Relaxed structures: Sc4IrNi2Cu

The amount of Fe in Sc4IrNi2Cu was varied, by putting it in place of one Ni atom in cells of 32 and 16 atoms. In each cell the atoms and the lattice relaxed.

Sc4IrNi2Cu (R-3m), relaxed in PBEsol:
{"group": "R-3m", "cell": {"a": 4.47, "c": 21.991}, "sites": [["Cu", "3b", 0, 0, 0.5], ["Ir", "3a", 0, 0, 0], ["Ni", "6c", 0, 0, 0.2518], ["Sc", "6c", 0, 0, 0.1242], ["Sc", "6c", 0, 0, 0.3748]]}

Sc4IrNi2Cu (R-3m), relaxed in r2SCAN+rVV10:
{"group": "R-3m", "cell": {"a": 4.488, "c": 22.096}, "sites": [["Cu", "3b", 0, 0, 0.5], ["Ir", "3a", 0, 0, 0], ["Ni", "6c", 0, 0, 0.2518], ["Sc", "6c", 0, 0, 0.1243], ["Sc", "6c", 0, 0, 0.3749]]}

Sc4IrNi2Cu (R-3m), relaxed in HSE06:
{"group": "R-3m", "cell": {"a": 4.511, "c": 22.307}, "sites": [["Cu", "3b", 0, 0, 0.5], ["Ir", "3a", 0, 0, 0], ["Ni", "6c", 0, 0, 0.253], ["Sc", "6c", 0, 0, 0.123], ["Sc", "6c", 0, 0, 0.3742]]}

Fe substituting for Ni in Sc4IrNi2Cu (R-3m), 12.5% Fe, relaxed in r2SCAN:
{"group": "R3m", "cell": {"a": 8.999, "c": 22.144}, "sites": [["Cu", "3a", 0, 0, 0.4978], ["Cu", "9b", 0.1695, 0.3389, 0.8355], ["Fe", "3a", 0, 0, 0.249], ["Ir", "3a", 0, 0, 0.9999], ["Ir", "9b", 0.1673, 0.3346, 0.3335], ["Ni", "3a", 0, 0, 0.7463], ["Ni", "9b", 0.1677, 0.3353, 0.5847], ["Ni", "9b", 0.1678, 0.3356, 0.0821], ["Sc", "3a", 0, 0, 0.1254], ["Sc", "3a", 0, 0, 0.373], ["Sc", "3a", 0, 0, 0.6243], ["Sc", "3a", 0, 0, 0.8759], ["Sc", "9b", 0.0024, 0.5012, 0.8762], ["Sc", "9b", 0.1671, 0.3341, 0.7083], ["Sc", "9b", 0.1672, 0.3343, 0.4574], ["Sc", "9b", 0.1679, 0.3358, 0.9585]]}

Fe substituting for Ni in Sc4IrNi2Cu (R-3m), 12.5% Fe, relaxed in PBEsol:
{"group": "R3m", "cell": {"a": 8.931, "c": 21.96}, "sites": [["Cu", "3a", 0, 0, 0.9978], ["Cu", "9b", 0.1687, 0.3374, 0.3351], ["Fe", "3a", 0, 0, 0.7492], ["Ir", "3a", 0, 0, 0.4999], ["Ir", "9b", 0.1674, 0.3348, 0.8336], ["Ni", "3a", 0, 0, 0.2461], ["Ni", "9b", 0.1677, 0.3355, 0.0849], ["Ni", "9b", 0.1678, 0.3355, 0.5821], ["Sc", "3a", 0, 0, 0.1242], ["Sc", "3a", 0, 0, 0.3759], ["Sc", "3a", 0, 0, 0.6255], ["Sc", "3a", 0, 0, 0.8729], ["Sc", "9b", 0.003, 0.5015, 0.3762], ["Sc", "9b", 0.1671, 0.3341, 0.9575], ["Sc", "9b", 0.1671, 0.3342, 0.2083], ["Sc", "9b", 0.168, 0.3361, 0.4584]]}

Fe substituting for Ni in Sc4IrNi2Cu (R-3m), 12.5% Fe, relaxed in r2SCAN+rVV10:
{"group": "R3m", "cell": {"a": 8.968, "c": 22.068}, "sites": [["Cu", "3a", 0, 0, 0.4978], ["Cu", "9b", 0.1694, 0.3388, 0.8355], ["Fe", "3a", 0, 0, 0.249], ["Ir", "3a", 0, 0, 0.9999], ["Ir", "9b", 0.1673, 0.3346, 0.3335], ["Ni", "3a", 0, 0, 0.7463], ["Ni", "9b", 0.1676, 0.3353, 0.5848], ["Ni", "9b", 0.1678, 0.3356, 0.082], ["Sc", "3a", 0, 0, 0.1255], ["Sc", "3a", 0, 0, 0.3731], ["Sc", "3a", 0, 0, 0.6242], ["Sc", "3a", 0, 0, 0.8757], ["Sc", "9b", 0.0023, 0.5011, 0.876], ["Sc", "9b", 0.167, 0.3341, 0.7084], ["Sc", "9b", 0.1672, 0.3343, 0.4576], ["Sc", "9b", 0.1679, 0.3357, 0.9584]]}

Fe substituting for Ni in Sc4IrNi2Cu (R-3m), 12.5% Fe, relaxed in HSE06:
{"group": "R3m", "cell": {"a": 9.015, "c": 22.277}, "sites": [["Cu", "3a", 0, 0, 0.4972], ["Cu", "9b", 0.1707, 0.3414, 0.8368], ["Fe", "3a", 0, 0, 0.2492], ["Ir", "3a", 0, 0, 0.0001], ["Ir", "9b", 0.167, 0.334, 0.3333], ["Ni", "3a", 0, 0, 0.7446], ["Ni", "9b", 0.1678, 0.3356, 0.5856], ["Ni", "9b", 0.168, 0.3361, 0.0808], ["Sc", "3a", 0, 0, 0.125], ["Sc", "3a", 0, 0, 0.3725], ["Sc", "3a", 0, 0, 0.625], ["Sc", "3a", 0, 0, 0.877], ["Sc", "9b", 0.002, 0.501, 0.877], ["Sc", "9b", 0.167, 0.334, 0.7077], ["Sc", "9b", 0.1676, 0.3351, 0.4562], ["Sc", "9b", 0.1677, 0.3354, 0.9591]]}

Fe substituting for Ni in Sc4IrNi2Cu (R-3m), 25% Fe, relaxed in r2SCAN:
16
Lattice="4.4972 0 0 -2.2486 -3.8947 0 -2.2486 1.2982 -14.731" pbc="T T T"
Ir 0 -2.596 -14.722
Sc 0 0 -13.867
Ni -2.249 -1.298 -12.912
Sc 0 -2.596 -12.001
Cu 0 0 -11.085
Sc -2.249 -1.298 -10.105
Ni 0 -2.596 -9.16
Sc 0 0 -8.284
Ir 2.249 -1.298 -7.36
Sc 0 -2.596 -6.436
Ni 0 0 -5.584
Sc 2.249 -1.298 -4.574
Cu 0 -2.596 -3.591
Sc 0 0 -2.722
Fe 2.249 -1.298 -1.868
Sc 0 -2.596 -0.943

Fe substituting for Ni in Sc4IrNi2Cu (R-3m), 25% Fe, relaxed in PBEsol:
16
Lattice="4.4622 0 0 -2.2311 -3.8644 0 -2.2311 1.2881 -14.6038" pbc="T T T"
Ir 0 -2.576 -14.593
Sc 0 0 -13.751
Ni -2.231 -1.288 -12.803
Sc 0 -2.576 -11.898
Cu 0 0 -10.987
Sc -2.231 -1.288 -10.02
Ni 0 -2.576 -9.079
Sc 0 0 -8.213
Ir 2.231 -1.288 -7.296
Sc 0 -2.576 -6.375
Ni 0 0 -5.531
Sc 2.231 -1.288 -4.524
Cu 0 -2.576 -3.576
Sc 0 0 -2.697
Fe 2.231 -1.288 -1.849
Sc 0 -2.576 -0.939

Fe substituting for Ni in Sc4IrNi2Cu (R-3m), 25% Fe, relaxed in r2SCAN+rVV10:
16
Lattice="4.4817 0 0 -2.2408 -3.8812 0 -2.2408 1.2937 -14.6797" pbc="T T T"
Ir 0 -2.587 -14.671
Sc 0 0 -13.815
Ni -2.241 -1.294 -12.87
Sc 0 -2.587 -11.956
Cu 0 0 -11.046
Sc -2.241 -1.294 -10.074
Ni 0 -2.587 -9.126
Sc 0 0 -8.259
Ir 2.241 -1.294 -7.335
Sc 0 -2.587 -6.41
Ni 0 0 -5.564
Sc 2.241 -1.294 -4.556
Cu 0 -2.587 -3.58
Sc 0 0 -2.716
Fe 2.241 -1.294 -1.859
Sc 0 -2.587 -0.942

Fe substituting for Ni in Sc4IrNi2Cu (R-3m), 25% Fe, relaxed in HSE06:
16
Lattice="4.5082 0 0 -2.2541 -3.9042 0 -2.2541 1.3014 -14.802" pbc="T T T"
Sc 0 0 -13.942
Ni -2.254 -1.301 -13.002
Sc 0 -2.603 -12.084
Cu 0 0 -11.145
Sc -2.254 -1.301 -10.13
Ni 0 -2.603 -9.173
Sc 0 0 -8.313
Ir 2.254 -1.301 -7.389
Sc 0 -2.603 -6.482
Ni 0 0 -5.649
Sc 2.254 -1.301 -4.612
Cu 0 -2.603 -3.56
Sc 0 0 -2.72
Fe 2.254 -1.301 -1.874
Sc 0 -2.603 -0.939
Ir 0 0 0
